Relaxed structures from a DFT study of Be on Zn's site in ZnO (P63mc); neutral

They can include metastable forms, forms that only their symmetry keeps from distorting, and reference structures, such as a clean host or a free molecule. Many lattices were held, and may come from another functional.

A supercell with the defect (1 Be, 36 O and 35 Zn atoms), relaxed in r2SCAN:
72
Lattice="9.7223 0 0 4.8612 8.4198 0 0 0 10.4402" pbc="T T T"
Be 9.726 1.874 0.018
Zn 9.726 7.487 0.009
O 9.72 1.869 1.714
O 3.237 1.87 1.97
O 6.481 1.87 1.97
O 4.859 4.676 1.985
O 8.1 4.674 1.97
O 11.34 4.674 1.97
O 6.478 7.484 1.97
O 9.72 7.482 1.99
O 12.962 7.483 1.97
Zn 1.577 0.956 2.534
Zn 8.139 0.956 2.535
Zn 9.719 3.692 2.534
Zn 4.858 0.939 2.609
Zn 3.235 3.738 2.611
Zn 6.481 3.738 2.611
Zn 4.858 6.549 2.611
Zn 8.093 6.543 2.609
Zn 11.345 6.543 2.609
O 1.612 0.944 4.527
O 8.116 0.944 4.528
O 9.725 3.731 4.528
O 4.864 0.943 4.6
O 3.236 3.74 4.599
O 6.492 3.74 4.599
O 8.099 6.548 4.6
O 11.351 6.548 4.6
O 4.864 6.56 4.599
Zn 3.225 1.861 5.222
Zn 6.504 1.861 5.221
Zn 9.726 1.873 5.2
Zn 4.865 4.68 5.207
Zn 8.126 4.67 5.221
Zn 11.326 4.67 5.222
Zn 6.486 7.51 5.222
Zn 9.726 7.487 5.22
Zn 12.965 7.509 5.222
O 3.215 1.853 7.219
O 6.502 1.853 7.218
O 9.72 1.869 7.164
O 4.859 4.676 7.193
O 8.126 4.664 7.218
O 11.314 4.664 7.219
O 6.482 7.512 7.219
O 9.72 7.483 7.207
O 12.957 7.511 7.219
Zn 4.858 0.936 7.833
Zn 3.236 3.739 7.819
Zn 6.481 3.739 7.819
Zn 4.858 6.549 7.819
Zn 8.097 6.545 7.833
Zn 11.341 6.545 7.833
Zn 1.578 0.956 7.902
Zn 8.137 0.956 7.901
Zn 9.719 3.694 7.901
O 4.865 0.95 9.825
O 3.242 3.743 9.8
O 6.487 3.743 9.8
O 8.094 6.544 9.825
O 11.357 6.544 9.825
O 4.864 6.553 9.8
O 1.416 1.057 9.9
O 8.313 1.057 9.9
O 9.726 3.504 9.899
Zn 3.19 1.871 10.429
Zn 6.541 1.871 10.429
Zn 8.136 4.633 10.429
Zn 11.317 4.633 10.429
Zn 4.866 4.68 10.438
Zn 6.46 7.536 10.429
Zn 12.993 7.536 10.429

A supercell with the defect (1 Be, 96 O and 95 Zn atoms), relaxed in r2SCAN:
192
Lattice="12.9631 0 0 6.4815 11.2264 0 0 0 15.6603" pbc="T T T"
Be 12.963 1.871 0.015
Zn 12.964 7.478 0.004
Zn 11.338 10.295 0.003
Zn 14.59 10.295 0.003
O 12.962 1.87 1.714
O 3.231 1.871 1.971
O 6.481 1.868 1.974
O 9.73 1.871 1.971
O 4.862 4.678 1.978
O 8.1 4.678 1.978
O 11.346 4.67 1.971
O 14.579 4.67 1.972
O 6.481 7.482 1.978
O 9.725 7.486 1.974
O 12.963 7.485 1.982
O 16.201 7.485 1.974
O 8.097 10.297 1.971
O 11.343 10.29 1.982
O 14.582 10.29 1.981
O 17.828 10.298 1.971
Zn 1.573 0.961 2.539
Zn 11.388 0.961 2.54
Zn 12.962 3.688 2.539
Zn 4.852 0.939 2.601
Zn 8.109 0.938 2.6
Zn 3.241 3.742 2.6
Zn 6.481 3.739 2.607
Zn 9.72 3.742 2.6
Zn 4.858 6.55 2.607
Zn 8.104 6.55 2.607
Zn 11.343 6.54 2.601
Zn 14.582 6.539 2.601
Zn 6.481 9.353 2.6
Zn 9.715 9.36 2.6
Zn 12.962 9.355 2.614
Zn 16.21 9.36 2.6
O 1.604 0.946 4.531
O 11.36 0.946 4.531
O 12.964 3.724 4.531
O 4.859 0.937 4.585
O 8.105 0.936 4.585
O 3.241 3.743 4.582
O 6.482 3.742 4.591
O 9.724 3.743 4.582
O 4.861 6.55 4.591
O 8.103 6.55 4.591
O 11.345 6.547 4.585
O 14.583 6.547 4.585
O 6.482 9.356 4.582
O 9.722 9.358 4.585
O 12.964 9.356 4.597
O 16.206 9.358 4.585
Zn 3.228 1.867 5.195
Zn 6.483 1.869 5.217
Zn 9.736 1.867 5.195
Zn 12.964 1.872 5.215
Zn 4.859 4.677 5.219
Zn 8.106 4.677 5.219
Zn 11.355 4.67 5.195
Zn 14.573 4.67 5.195
Zn 6.483 7.488 5.219
Zn 9.726 7.487 5.217
Zn 12.964 7.483 5.22
Zn 16.202 7.486 5.217
Zn 8.101 10.306 5.195
Zn 11.341 10.293 5.219
Zn 14.587 10.293 5.219
Zn 17.827 10.305 5.195
O 3.236 1.87 7.182
O 6.481 1.868 7.202
O 9.726 1.87 7.182
O 12.963 1.871 7.189
O 4.857 4.675 7.204
O 8.106 4.675 7.204
O 11.345 4.674 7.182
O 14.58 4.674 7.182
O 6.481 7.488 7.205
O 9.725 7.486 7.202
O 12.963 7.481 7.205
O 16.201 7.485 7.202
O 8.1 10.294 7.182
O 11.34 10.292 7.205
O 14.585 10.292 7.205
O 17.825 10.294 7.182
Zn 1.622 0.934 7.824
Zn 4.854 0.94 7.83
Zn 8.107 0.939 7.83
Zn 11.34 0.934 7.824
Zn 3.232 3.737 7.829
Zn 6.481 3.741 7.827
Zn 9.729 3.737 7.829
Zn 12.962 3.744 7.824
Zn 4.859 6.549 7.827
Zn 8.103 6.549 7.827
Zn 11.342 6.54 7.83
Zn 14.583 6.54 7.83
Zn 6.481 9.364 7.829
Zn 9.715 9.358 7.83
Zn 12.962 9.355 7.829
Zn 16.209 9.358 7.83
O 1.623 0.935 9.802
O 4.855 0.941 9.817
O 8.11 0.941 9.817
O 11.342 0.935 9.802
O 3.232 3.737 9.818
O 6.483 3.741 9.812
O 9.733 3.737 9.818
O 12.964 3.745 9.802
O 11.343 6.541 9.818
O 14.585 6.541 9.817
O 4.86 6.55 9.812
O 8.105 6.55 9.812
O 6.482 9.366 9.818
O 9.715 9.359 9.817
O 12.964 9.356 9.815
O 16.212 9.359 9.817
Zn 6.483 1.869 10.442
Zn 12.964 1.872 10.424
Zn 4.859 4.676 10.433
Zn 8.107 4.676 10.433
Zn 6.483 7.489 10.433
Zn 9.725 7.486 10.443
Zn 12.964 7.483 10.441
Zn 16.203 7.486 10.443
Zn 11.341 10.293 10.441
Zn 14.587 10.292 10.441
Zn 3.231 1.867 10.462
Zn 9.734 1.867 10.462
Zn 11.353 4.671 10.463
Zn 14.575 4.671 10.463
Zn 8.101 10.303 10.462
Zn 17.827 10.303 10.462
O 6.481 1.865 12.43
O 12.962 1.87 12.39
O 4.858 4.675 12.417
O 8.105 4.675 12.417
O 6.481 7.488 12.417
O 9.727 7.487 12.43
O 12.963 7.482 12.426
O 16.198 7.486 12.43
O 11.341 10.291 12.426
O 14.584 10.291 12.426
O 3.214 1.857 12.451
O 9.748 1.857 12.451
O 11.367 4.661 12.451
O 14.558 4.661 12.451
O 8.1 10.319 12.45
O 17.825 10.319 12.45
Zn 3.239 3.741 13.05
Zn 6.481 3.742 13.049
Zn 9.723 3.741 13.05
Zn 4.861 6.548 13.049
Zn 8.101 6.548 13.049
Zn 6.481 9.356 13.05
Zn 12.962 9.354 13.05
Zn 4.853 0.936 13.058
Zn 8.109 0.936 13.058
Zn 1.578 0.959 13.122
Zn 11.384 0.959 13.121
Zn 12.963 3.692 13.122
Zn 11.345 6.54 13.058
Zn 14.58 6.54 13.058
Zn 9.717 9.361 13.058
Zn 16.208 9.36 13.058
O 4.821 0.948 15.043
O 8.143 0.948 15.043
O 3.236 3.74 15.027
O 6.483 3.739 15.029
O 9.729 3.74 15.027
O 11.354 6.508 15.043
O 14.574 6.507 15.043
O 4.859 6.551 15.029
O 8.106 6.551 15.029
O 6.482 9.362 15.027
O 9.692 9.385 15.043
O 12.964 9.356 15.035
O 16.235 9.385 15.043
O 1.402 1.063 15.119
O 11.561 1.062 15.118
O 12.964 3.489 15.119
Zn 3.164 1.87 15.651
Zn 6.482 1.864 15.653
Zn 9.801 1.87 15.651
Zn 11.384 4.612 15.652
Zn 14.544 4.611 15.652
Zn 4.857 4.675 15.657
Zn 8.109 4.675 15.656
Zn 6.483 7.491 15.656
Zn 9.73 7.489 15.653
Zn 16.198 7.488 15.653
Zn 8.065 10.36 15.651
Zn 17.862 10.359 15.652

A supercell with the defect (1 Be, 36 O and 35 Zn atoms), relaxed in HSE06 with r2SCAN's correction to the forces for the k-mesh:
72
Lattice="9.7644 0 0 4.8822 8.4562 0 0 0 10.4873" pbc="T T T"
Be 9.768 1.881 0.017
Zn 9.767 7.518 0.008
O 9.763 1.877 1.719
O 3.252 1.88 1.98
O 6.509 1.88 1.98
O 4.881 4.697 1.994
O 8.135 4.694 1.98
O 11.391 4.694 1.98
O 6.506 7.516 1.98
O 9.763 7.515 1.999
O 13.02 7.516 1.98
Zn 1.588 0.96 2.542
Zn 8.173 0.959 2.542
Zn 9.762 3.712 2.542
Zn 4.88 0.943 2.62
Zn 3.25 3.755 2.624
Zn 6.509 3.755 2.624
Zn 4.88 6.578 2.624
Zn 8.13 6.572 2.62
Zn 11.394 6.572 2.62
O 1.618 0.949 4.549
O 8.151 0.948 4.548
O 9.767 3.746 4.549
O 4.885 0.947 4.621
O 3.25 3.756 4.621
O 6.519 3.756 4.621
O 4.885 6.587 4.621
O 8.135 6.577 4.621
O 11.399 6.576 4.621
Zn 3.239 1.87 5.244
Zn 6.531 1.869 5.244
Zn 9.767 1.881 5.222
Zn 4.885 4.7 5.233
Zn 8.16 4.691 5.244
Zn 11.375 4.69 5.244
Zn 6.514 7.542 5.244
Zn 9.768 7.519 5.244
Zn 13.021 7.541 5.244
O 9.763 1.878 7.196
O 4.88 4.696 7.227
O 9.763 7.515 7.241
O 3.23 1.861 7.252
O 6.531 1.861 7.252
O 8.161 4.685 7.251
O 11.364 4.684 7.252
O 6.511 7.543 7.252
O 13.014 7.543 7.252
Zn 4.88 0.939 7.869
Zn 1.584 0.961 7.934
Zn 8.175 0.961 7.935
Zn 9.762 3.709 7.934
Zn 3.25 3.754 7.854
Zn 6.51 3.754 7.854
Zn 4.88 6.578 7.854
Zn 8.133 6.574 7.869
Zn 11.391 6.573 7.869
O 3.255 3.759 9.844
O 6.513 3.759 9.844
O 4.884 6.58 9.844
O 4.885 0.953 9.87
O 1.42 1.062 9.945
O 8.349 1.062 9.945
O 9.766 3.518 9.944
O 8.128 6.572 9.87
O 11.405 6.572 9.87
Zn 3.202 1.883 10.478
Zn 6.569 1.883 10.478
Zn 8.166 4.65 10.478
Zn 4.885 4.7 10.485
Zn 11.368 4.65 10.478
Zn 6.482 7.566 10.478
Zn 13.052 7.566 10.478

A supercell with the defect (1 Be, 36 O and 35 Zn atoms), relaxed in PBEsol with r2SCAN's correction to the forces for the k-mesh:
72
Lattice="9.708 0 0 4.854 8.4074 0 0 0 10.449" pbc="T T T"
Be 9.712 1.871 0.015
Zn 4.858 4.674 -0.001
Zn 9.712 7.476 0.01
O 9.705 1.866 1.712
O 3.232 1.866 1.97
O 6.471 1.867 1.97
O 4.852 4.669 1.983
O 8.088 4.667 1.97
O 11.323 4.667 1.97
O 6.468 7.473 1.97
O 9.706 7.471 1.989
O 12.943 7.472 1.97
Zn 1.573 0.955 2.539
Zn 8.128 0.955 2.539
Zn 9.705 3.685 2.539
Zn 4.851 0.937 2.614
Zn 3.23 3.732 2.615
Zn 6.472 3.732 2.615
Zn 4.851 6.539 2.615
Zn 8.082 6.533 2.613
Zn 11.328 6.533 2.613
O 1.61 0.944 4.531
O 8.105 0.944 4.53
O 9.712 3.725 4.531
O 4.858 0.943 4.602
O 3.232 3.735 4.601
O 6.483 3.735 4.601
O 8.089 6.539 4.602
O 11.335 6.539 4.602
O 4.858 6.551 4.601
Zn 3.222 1.86 5.228
Zn 6.495 1.859 5.228
Zn 9.712 1.871 5.21
Zn 4.858 4.674 5.213
Zn 8.115 4.664 5.228
Zn 11.31 4.664 5.228
Zn 6.478 7.5 5.228
Zn 9.713 7.477 5.227
Zn 12.947 7.499 5.228
O 3.21 1.849 7.222
O 6.492 1.848 7.222
O 9.705 1.865 7.172
O 4.851 4.668 7.197
O 8.114 4.657 7.222
O 11.296 4.657 7.222
O 6.473 7.499 7.221
O 9.705 7.471 7.212
O 12.937 7.499 7.222
Zn 4.85 0.933 7.842
Zn 3.23 3.732 7.827
Zn 6.471 3.732 7.827
Zn 4.85 6.539 7.827
Zn 8.084 6.534 7.842
Zn 11.324 6.534 7.842
Zn 1.577 0.952 7.911
Zn 8.124 0.952 7.912
Zn 9.704 3.69 7.911
O 4.857 0.95 9.831
O 3.237 3.738 9.806
O 6.478 3.738 9.806
O 4.857 6.544 9.806
O 8.081 6.535 9.831
O 11.341 6.534 9.831
O 1.413 1.057 9.906
O 8.301 1.056 9.907
O 9.711 3.498 9.906
Zn 3.184 1.869 10.44
Zn 6.532 1.868 10.44
Zn 8.125 4.627 10.44
Zn 11.3 4.626 10.439
Zn 6.451 7.526 10.439
Zn 12.973 7.525 10.44
